Relaxed structures: Ba2AlNbO6

One point defect at a time was put into Ba2AlNbO6: O vacancy (next to 1 Al and 1 Nb); O vacancy (next to 2 Nb). The perfect cell has 30 atoms. Its lattice was held, and the atoms relaxed.

A neutral O vacancy (next to 1 Al and 1 Nb) in Ba2AlNbO6 (P4/mmm), 30-atom cell, spin-polarized, relaxed in PBE (Quantum ESPRESSO):
{"group": "Cmm2", "cell": {"a": 5.716, "b": 17.149, "c": 8.093}, "sites": [["Al", "2a", 0, 0, 0.0122], ["Al", "4e", 0, 0.3329, 0.9973], ["Ba", "2b", 0, 0.5, 0.2262], ["Ba", "2b", 0, 0.5, 0.7681], ["Ba", "4e", 0, 0.167, 0.7691], ["Ba", "4e", 0, 0.1695, 0.2292], ["Nb", "2a", 0, 0, 0.4815], ["Nb", "4e", 0, 0.3329, 0.5021], ["O", "2a", 0, 0, 0.2463], ["O", "4c", 0.25, 0.25, 0.0016], ["O", "4c", 0.25, 0.25, 0.4994], ["O", "4e", 0, 0.333, 0.7492], ["O", "4e", 0, 0.3362, 0.2543], ["O", "8f", 0.2449, 0.0814, 0.5078], ["O", "8f", 0.2455, 0.0817, 0.9964]]}

A neutral O vacancy (next to 2 Nb) in Ba2AlNbO6 (P4/mmm), 30-atom cell, spin-polarized, relaxed in PBE (Quantum ESPRESSO):
{"group": "P2/m", "cell": {"a": 5.716, "b": 8.093, "c": 9.039, "beta": 108.43}, "sites": [["Al", "1c", 0, 0, 0.5], ["Al", "2m", 0.3357, 0, 0.1632], ["Ba", "2l", 0.5, 0.2264, 0.5], ["Ba", "4o", 0.1638, 0.2275, 0.8325], ["Nb", "1f", 0, 0.5, 0.5], ["Nb", "2n", 0.3289, 0.5, 0.1745], ["O", "1a", 0, 0, 0], ["O", "1b", 0, 0.5, 0], ["O", "1d", 0.5, 0, 0], ["O", "2k", 0, 0.2539, 0.5], ["O", "2m", 0.1724, 0, 0.3299], ["O", "2m", 0.3284, 0, 0.6655], ["O", "2n", 0.1761, 0.5, 0.3373], ["O", "2n", 0.3301, 0.5, 0.6741], ["O", "4o", 0.3404, 0.2567, 0.1606]]}
